Crystal record: Ti3VC2Si2 (Pm)

Ti3VC2Si2 was derived from Ta3VC2Si2 (Pm; itself made from TaC by substitution) by replacing Ta by Ti.

How was it computed?
We optimised the atoms and lattice with plane-wave r2SCAN, keeping the symmetry. For comparison we relaxed it with the hybrid HSE06.

Computing times, on virtual CPUs of a shared AMD EPYC server
Method | k-points | One run
r2SCAN | 6×11×7 | 1.8 min on 1 CPU
r2SCAN+D3(BJ) | 6×11×7 | 66 s on 1 CPU
HSE06 | 5×9×6 | 2.7 min on 2 CPUs
HSEsol+SOC | 5×9×6 | 3 min on 16 CPUs
One run is the wall time to compute the 8-atom cell from scratch, at fixed geometry with those k-points, plus any analysis of its bands, orbitals and charges, which differs between methods.

The formation energy's elemental references include diamond-cubic C. The resistivity is only the part that phonons cause in a perfect, ordered crystal, by the Boltzmann equation with harmonic phonons and no thermal expansion. In tests, half of 74 compounds measured 1.1 to 2 times r2SCAN's value, or 1.2 to 2.1 times PBEsol's, in part from their defects. A quarter measured more, carbides often several times as much, and a few about a third less than was computed. The mean over directions is the inverse of the mean conductivity, and is near a polycrystal's value. HSE06 tends to make a metal's bands too wide and its moments too large, so a GGA is often nearer to measurement.

Where are the atoms?
The crystal is monoclinic (Pm). Its primitive cell in JSON:
{"lattice_angstrom": [[6.5109, 0.0, 0.4683], [0.0, 3.0515, 0.0], [-1.7037, 0.0, 4.9555]], "species": ["C", "C", "Si", "Si", "V", "Ti", "Ti", "Ti"], "fractional": [[0.7403, 0.5, 0.7423], [0.75, 0.0, 0.2552], [0.2686, 0.0, 0.8204], [0.2463, 0.5, 0.185], [0.5821, 0.5, 0.0302], [0.9222, 0.0, 0.9703], [0.9402, 0.5, 0.478], [0.5504, 0.0, 0.5186]]}

What does the calculation predict?
Method | Formation energy (eV/atom) | Volume per atom (Å³) | Resistivity from phonons at 300 K (mean over directions), in μΩ cm
r2SCAN | −0.759 | 12.61 | 37.3
HSE06 | −0.771 | 12.42 | n/a

It has no band gap in r2SCAN, and the states at the Fermi level are mainly Ti d and V d. It has none in HSE06 or HSEsol+SOC either.

What is known of its stability?
At 0 K, r2SCAN finds no imaginary vibration in a supercell of 128 atoms.